Computed properties of SrBaSb (I4/mmm)

SrBaSb was built from SrCaSb (I4/mmm) by replacing Ca by Ba.

Method
We optimised the atoms and lattice with plane-wave r2SCAN in VASP, keeping the symmetry. For comparison we relaxed it with PBEsol (VASP) and the machine-learned potential PET-MAD-S 1.6.

Computing times, on virtual CPUs of a shared AMD EPYC server
Method | k-points | One run
r2SCAN (VASP) | 8×8×8 | not given
r2SCAN (GPAW) | 8×8×8 | 22 min on 8 CPUs
PBEsol (VASP) | 8×8×8 | not given
LAK (VASP) | 8×8×8 | not given
mBEEF (VASP) | 8×8×8 | not given
HSE06 (VASP) | 5×5×5 | not given
PET-MAD-S 1.6 | n/a | under 1 s on 1 CPU
One run is the wall time to compute the 6-atom cell from scratch, at fixed geometry with those k-points, plus any analysis of its bands, orbitals and charges, which differs between methods.

Structure
The crystal is tetragonal, I4/mmm (No. 139), with a = 5.079 Å, c = 18.499 Å. Its sites are Ba 4c (0, 1/2, 0); Sr 4e (0, 0, 0.1813); Sb 4e (0, 0, 0.3614).

Stability
At 0 K, PET-MAD-S 1.6 finds a vibration that is very soft or unstable.

Properties
Method | Formation energy (eV/atom) | Volume per atom (Å³) | Bulk modulus (GPa)
r2SCAN | −1.030 | 39.76 | n/a
PBEsol | −0.869 | 37.65 | n/a
PET-MAD-S 1.6 | −1.056 | 39.41 | 29

It has no band gap in r2SCAN.